Relaxed structures: HfNbSe4

Sheets with different numbers of (100) layers were taken from layered HfNbSe4, stacked as in the bulk. Indices refer to the conventional cell of the ordered crystal (P2/m). On the hexagonal axes of the simpler crystal in which Nb and Hf aren't told apart, (100) is of the type {0001}. Each sheet stands free in vacuum, and its atoms and in-plane lattice relaxed.

A sheet of HfNbSe4 (P2/m), 3 layers, relaxed in PBE+D3(BJ) (VASP):
18
Lattice="6.1889 0 0 0 3.5573 0 0 0 28.4082" pbc="T T F"
Se 2.087 0 6.491
Se 5.115 1.779 6.474
Hf 6.183 0 8.121
Nb 3.086 1.779 8.137
Se 4.095 0 9.761
Se 1.058 1.779 9.769
Se 2.099 0 12.571
Se 5.13 1.779 12.56
Hf 0.008 0 14.204
Nb 3.102 1.779 14.204
Se 4.106 0 15.837
Se 1.075 1.779 15.848
Se 2.109 0 18.647
Se 5.147 1.779 18.639
Hf 0.021 0 20.287
Nb 3.118 1.779 20.271
Se 4.117 0 21.917
Se 1.09 1.779 21.934
